Relaxed structures: TeSe2

One point defect at a time was put into TeSe2: Se vacancy; Te vacancy; Te interstitial. The perfect cell has 24 atoms. Its lattice was held, and the atoms relaxed.

TeSe2 (C2), relaxed in r2SCAN+D3(BJ)-ATM:
{"group": "C2", "cell": {"a": 7.708, "b": 4.298, "c": 5.322, "beta": 91.17}, "sites": [["Se", "4c", 0.114, 0.6471, 0.6598], ["Te", "2a", 0, 0.2699, 0]]}

A neutral Se vacancy in TeSe2 (C2), 24-atom cell, relaxed in r2SCAN+D3(BJ)-ATM:
23
Lattice="6.1121 0 -6.9785 4.4427 0 8.3474 5.2774 -8.596 0.6845" pbc="T T T"
Se 9.545 -4.713 -5.483
Se 7.649 -4.684 -3.996
Se 7.52 -0.484 -3.92
Se 8.955 -7.057 -1.737
Se 9.044 -2.514 -1.658
Te 5.468 -4.213 -1.309
Te 10.726 -4.226 -0.599
Te 10.675 -8.579 -0.542
Se 7.105 -6.952 -0.194
Se 7.101 -2.675 -0.089
Se 12.408 -6.902 0.48
Se 9.037 -0.343 1.73
Se 3.445 -0.463 1.771
Se 8.666 -4.84 2.206
Te 5.088 -6.363 2.581
Te 10.361 -2.02 3.1
Te 10.41 -6.392 3.317
Te 5.174 -1.457 3.358
Se 6.805 -4.794 3.745
Se 8.147 -6.961 5.921
Se 8.201 -2.555 5.973
Te 4.545 -0.094 6.354
Se 6.328 -2.659 7.524

A neutral Te vacancy in TeSe2 (C2), 24-atom cell, relaxed in r2SCAN+D3(BJ)-ATM:
23
Lattice="6.1121 0 -6.9785 4.4427 0 8.3474 5.2774 -8.596 0.6845" pbc="T T T"
Se 9.486 -4.677 -5.478
Te 5.894 -2.001 -5.096
Se 7.598 -4.677 -3.963
Se 7.611 -0.403 -3.981
Se 3.797 -2.563 -2.323
Se 9.067 -2.657 -1.574
Se 9.254 -6.978 -1.47
Te 5.486 -4.191 -1.231
Te 10.763 -4.489 -0.547
Se 7.263 -6.868 -0.311
Se 7.175 -2.563 -0.139
Se 12.273 -6.978 0.377
Se 3.361 -0.403 1.519
Se 8.646 -4.704 2.17
Se 8.626 -0.366 2.151
Te 5.069 -6.311 2.588
Te 5.079 -2.001 2.634
Te 10.345 -6.311 3.297
Se 6.768 -4.704 3.715
Se 6.789 -0.366 3.734
Se 8.152 -6.868 6.195
Te 4.651 -0.047 6.432
Se 6.348 -2.657 7.459

A neutral Te interstitial in TeSe2 (C2), 24-atom cell, relaxed in r2SCAN+D3(BJ):
25
Lattice="6.1158 0 -6.9175 4.453 0 8.2812 5.2844 -8.5501 0.6818" pbc="T T T"
Se 9.549 -5.179 -5.74
Te 11.179 -6.721 -4.438
Se 7.742 -4.712 -4.203
Se 7.428 -0.451 -3.816
Se 9.077 -6.522 -1.708
Te 5.505 -4.225 -1.551
Se 9.134 -2.535 -1.609
Te 10.594 -8.364 -0.651
Te 10.733 -4.225 -0.411
Se 7.105 -2.536 -0.352
Se 7.163 -6.519 -0.256
Se 12.443 -6.959 0.473
Te 4.131 -2.21 1.447
Se 8.811 -0.452 1.859
Se 8.329 -8.482 2.192
Se 8.5 -4.711 2.243
Te 10.348 -6.326 3.16
Te 10.347 -2.102 3.162
Te 5.988 -2.216 3.507
Se 6.695 -5.181 3.782
Se 12.36 -8.487 4.13
Se 8.252 -6.961 5.848
Se 8.161 -2.585 5.777
Te 10.1 -8.366 6.974
Se 6.415 -2.588 7.461

A neutral Te interstitial in TeSe2 (C2), 24-atom cell, relaxed in rVV10:
25
Lattice="6.236 0 -6.7844 4.6065 0 8.1801 5.4213 -8.541 0.6979" pbc="T T T"
Se 9.699 -5.135 -5.625
Te 11.438 -6.703 -4.318
Se 7.836 -4.661 -3.976
Se 7.625 -0.383 -3.729
Se 9.325 -6.532 -1.668
Se 9.356 -2.501 -1.585
Te 5.646 -4.295 -1.471
Te 10.895 -8.455 -0.584
Te 10.995 -4.295 -0.381
Se 7.285 -2.501 -0.266
Se 7.316 -6.532 -0.184
Se 12.741 -6.911 0.572
Te 4.213 -2.284 1.442
Se 9.013 -0.383 1.88
Se 8.619 -8.423 2.088
Se 8.806 -4.661 2.123
Te 10.624 -6.375 3.164
Te 10.623 -2.151 3.165
Te 6.19 -2.285 3.491
Se 6.944 -5.136 3.773
Se 12.626 -8.424 4.242
Se 8.43 -2.548 5.702
Se 8.506 -6.911 5.757
Te 10.352 -8.455 6.914
Se 6.58 -2.549 7.412

A neutral Te interstitial in TeSe2 (C2), 24-atom cell, relaxed in r2SCAN+D3(BJ)-ATM:
25
Lattice="6.1121 0 -6.9785 4.4427 0 8.3474 5.2774 -8.596 0.6845" pbc="T T T"
Se 9.544 -5.211 -5.784
Te 11.167 -6.758 -4.482
Se 7.737 -4.746 -4.249
Se 7.421 -0.465 -3.86
Se 9.065 -6.557 -1.723
Te 5.497 -4.237 -1.566
Se 9.125 -2.553 -1.622
Te 10.581 -8.396 -0.667
Te 10.723 -4.237 -0.42
Se 7.095 -2.553 -0.364
Se 7.156 -6.556 -0.264
Se 12.429 -6.999 0.466
Te 4.143 -2.21 1.452
Se 8.799 -0.465 1.876
Se 8.312 -8.539 2.208
Se 8.484 -4.745 2.263
Te 10.332 -6.357 3.181
Te 10.332 -2.112 3.181
Te 5.965 -2.212 3.539
Se 6.678 -5.212 3.798
Se 12.35 -8.541 4.155
Se 8.147 -2.6 5.827
Se 8.235 -6.999 5.897
Te 10.082 -8.397 7.029
Se 6.404 -2.601 7.513
